Relaxed structures: SnSi5C6

In SnSi5C6, one Si atom in 15 (site 5 of 5) was replaced by Al, P or In. All runs used one cell of 36 atoms, in which the atoms and the lattice relaxed.

Al substituting for Si (site 5 of 5) in SnSi5C6 (P3m1), 1 in 15, relaxed in PBE (VASP):
{"group": "P31m", "cell": {"a": 5.504, "c": 15.74}, "sites": [["Al", "1a", 0, 0, 0.0136], ["C", "1a", 0, 0, 0.1404], ["C", "1a", 0, 0, 0.6155], ["C", "2b", "1/3", "2/3", 0.1344], ["C", "2b", "1/3", "2/3", 0.6159], ["C", "3c", 0, 0.335, 0.2957], ["C", "3c", 0, 0.3499, 0.9733], ["C", "3c", 0, 0.6669, 0.4554], ["C", "3c", 0, 0.6682, 0.7724], ["Si", "1a", 0, 0, 0.4939], ["Si", "2b", "1/3", "2/3", 0.0122], ["Si", "2b", "1/3", "2/3", 0.4939], ["Si", "3c", 0, 0.3314, 0.1737], ["Si", "3c", 0, 0.667, 0.3337], ["Si", "3c", 0, 0.6672, 0.654], ["Sn", "3c", 0, 0.3348, 0.8371]]}

P substituting for Si (site 5 of 5) in SnSi5C6 (P3m1), 1 in 15, spin-polarized, relaxed in PBE (VASP):
{"group": "P31m", "cell": {"a": 5.498, "c": 15.648}, "sites": [["C", "1a", 0, 0, 0.1313], ["C", "1a", 0, 0, 0.6162], ["C", "2b", "1/3", "2/3", 0.1347], ["C", "2b", "1/3", "2/3", 0.6161], ["C", "3c", 0, 0.3205, 0.9764], ["C", "3c", 0, 0.3321, 0.2944], ["C", "3c", 0, 0.6665, 0.4548], ["C", "3c", 0, 0.6669, 0.7736], ["P", "1a", 0, 0, 0.0146], ["Si", "1a", 0, 0, 0.4941], ["Si", "2b", "1/3", "2/3", 0.0145], ["Si", "2b", "1/3", "2/3", 0.4941], ["Si", "3c", 0, 0.3361, 0.1744], ["Si", "3c", 0, 0.6664, 0.6548], ["Si", "3c", 0, 0.6664, 0.3338], ["Sn", "3c", 0, 0.3334, 0.8331]]}

In substituting for Si (site 5 of 5) in SnSi5C6 (P3m1), 1 in 15, relaxed in PBE (VASP):
{"group": "P31m", "cell": {"a": 5.542, "c": 15.814}, "sites": [["C", "1a", 0, 0, 0.1493], ["C", "1a", 0, 0, 0.6151], ["C", "2b", "1/3", "2/3", 0.1344], ["C", "2b", "1/3", "2/3", 0.6159], ["C", "3c", 0, 0.3367, 0.2974], ["C", "3c", 0, 0.3767, 0.9691], ["C", "3c", 0, 0.6672, 0.4561], ["C", "3c", 0, 0.6702, 0.7714], ["In", "1a", 0, 0, 0.0119], ["Si", "1a", 0, 0, 0.4944], ["Si", "2b", "1/3", "2/3", 0.0112], ["Si", "2b", "1/3", "2/3", 0.4944], ["Si", "3c", 0, 0.3337, 0.176], ["Si", "3c", 0, 0.6674, 0.3351], ["Si", "3c", 0, 0.668, 0.6536], ["Sn", "3c", 0, 0.3373, 0.8341]]}
